Relaxed structures: HfZrC2

In HfZrC2, every Hf atom was replaced by Ti or Ta. Each began in the structure of HfZrC2, and the atoms and the lattice relaxed within its symmetry.

TiZrC2 (I41/amd), relaxed in r2SCAN:
{"group": "I4_1/amd", "origin": 2, "cell": {"a": 4.547, "c": 9.038}, "sites": [["C", "8e", 0, 0.25, 0.1189], ["Ti", "4a", 0, 0.25, 0.875], ["Zr", "4b", 0, 0.25, 0.375]]}

TaZrC2 (I41/amd), relaxed in PBEsol:
{"group": "I4_1/amd", "origin": 2, "cell": {"a": 4.541, "c": 9.1}, "sites": [["C", "8e", 0, 0.25, 0.1211], ["Ta", "4a", 0, 0.25, 0.875], ["Zr", "4b", 0, 0.25, 0.375]]}

TaZrC2 (I41/amd), relaxed in r2SCAN:
{"group": "I4_1/amd", "origin": 2, "cell": {"a": 4.572, "c": 9.165}, "sites": [["C", "8e", 0, 0.25, 0.1208], ["Ta", "4a", 0, 0.25, 0.875], ["Zr", "4b", 0, 0.25, 0.375]]}

TiZrC2 (I41/amd), held on the lattice of HfZrC2, relaxed in PBEsol:
{"group": "I4_1/amd", "origin": 2, "cell": {"a": 4.637, "c": 9.277}, "sites": [["C", "8e", 0, 0.25, 0.1197], ["Ti", "4a", 0, 0.25, 0.875], ["Zr", "4b", 0, 0.25, 0.375]]}

TiZrC2 (I41/amd), held on the lattice of HfZrC2, relaxed in r2SCAN:
{"group": "I4_1/amd", "origin": 2, "cell": {"a": 4.676, "c": 9.353}, "sites": [["C", "8e", 0, 0.25, 0.1197], ["Ti", "4a", 0, 0.25, 0.875], ["Zr", "4b", 0, 0.25, 0.375]]}
